Computed properties of AuMnSi (F-43m)

This crystal was built from AuMnSn (F-43m) by replacing Sn by Si.

Method
Structure relaxed by PBE in the program VASP. Relaxed separately: the machine-learned potential PET-OMat-S.

Computing times, on virtual CPUs of a shared server
Method | k-points | One run
PBE (VASP) | 10×10×10 | 36 s on 1 CPU
r2SCAN (VASP) | 10×10×10 | 1.7 min on 1 CPU
PET-OMat-S | n/a | under 1 s on 1 CPU
One run is the wall time to compute the 3-atom cell from scratch, at fixed geometry with those k-points, plus any analysis of its bands, orbitals and charges, which differs between methods.

The density of states is a broadened average over interpolated bands, and can be 20% or more from the value at the Fermi level itself. PBE: This metal's shear constants change too much with the k-mesh or smearing to give. The formation energy's elemental references include antiferromagnetic fcc Mn. The Fermi velocity is from interpolated bands, which at times puts it 10 to 20% too low. Bulk AuMnSi was computed with parallel spins. At its relaxed geometry under PBE, the lower of two antiparallel starts ends about 165 meV per magnetic atom higher, and no other order was tried.

Structure
The crystal is cubic (F-43m). Its primitive cell in extended XYZ format, in Å:
3
Lattice="0 2.9992 2.9992 2.9992 0 2.9992 2.9992 2.9992 0" pbc="T T T"
Mn 2.999 2.999 2.999
Si 0 0 0
Au 1.5 1.5 1.5

Stability
At 0 K, PBE finds no imaginary vibration at the zone centre. In PBE it is unstable against its elements.

Properties
Property | PBE | PET-OMat-S
Formation energy (eV/atom) | 0.044 | 0.047
Spin moment per atom (μB) | 1.33 | n/a
Volume per atom (Å³) | 17.99 | 18.08
Bulk modulus (GPa) | 109 | 98
Density of states at E_F (states/eV per atom) | 0.21 | n/a
Highest phonon at Γ (cm⁻¹) | 224 | 222
Mean Fermi velocity (10⁵ m/s) | 9.5 | n/a

It has no band gap in PBE.